Orthorhombic Cu2HgPbS2Te2 from first principles

Cu2HgPbS2Te2 was derived from Cu2HgGeS2Te2 (Fmm2) by replacing Ge by Pb.

Method
VASP relaxed the cell in r2SCAN, with PBE PAW potentials (S, Cu, Te, Hg, Pb_d), a 500 eV cutoff, Gaussian smearing of 0.1 eV. That geometry also served for the hybrid HSE06 (VASP). A copy was also relaxed with PBEsol (GPAW) and the machine-learned potential PET-OMAD-S.

Computing times, on virtual CPUs of a shared Intel Xeon server
Method | k-points | One run
r2SCAN (VASP) | 8×8×8 | not given
r2SCAN (GPAW) | 8×8×8 | 9.3 min on 8 CPUs
PBEsol (GPAW) | 8×8×8 | 2.7 min on 8 CPUs
HSE06 (VASP) | 8×8×8 | not given
PET-OMAD-S | n/a | under 1 s on 1 CPU
One run is the wall time to compute the 8-atom cell from scratch, at fixed geometry with those k-points, plus any analysis of its bands, orbitals and charges, which differs between methods. HSE06 (VASP) takes its exact exchange from every second k-point along each axis.

The formation energy's elemental references include the S8 molecule. HSE06 tends to make a metal's bands too wide and its moments too large, so a GGA is often nearer to measurement. The density of states is a broadened average over interpolated bands, and can be 20% or more from the value at the Fermi level itself.

Structure
data_Cu2HgPbS2Te2
_symmetry_space_group_name_H-M 'Fmm2'
_symmetry_Int_Tables_number 42
_cell_length_a 8.353
_cell_length_b 8.484
_cell_length_c 11.977
_cell_angle_alpha 90
_cell_angle_beta 90
_cell_angle_gamma 90
loop_
_atom_site_label
_atom_site_fract_x
_atom_site_fract_y
_atom_site_fract_z
S1 0 0.252 0.4157
Cu1 0.25 0.25 0.001
Pb1 0 0 0.2825
Te1 0.259 0 0.1225
Hg1 0 0 0.7876

Properties
Property | r2SCAN | HSE06 | PBEsol | PET-OMAD-S
Formation energy (eV/atom) | −0.189 | n/a | −0.129 | −0.116
Volume per atom (Å³) | 26.52 | n/a | 25.81 | 25.83
Bulk modulus (GPa) | n/a | n/a | n/a | 54
Density of states at E_F (states/eV per atom) | 0.35 | 0.13 | 0.39 | n/a

It has no band gap in r2SCAN, and the states at the Fermi level are mainly Cu d and Te p. It has none in HSE06 either.

Stability
At 0 K, PET-OMAD-S finds no imaginary vibration in a supercell of 64 atoms.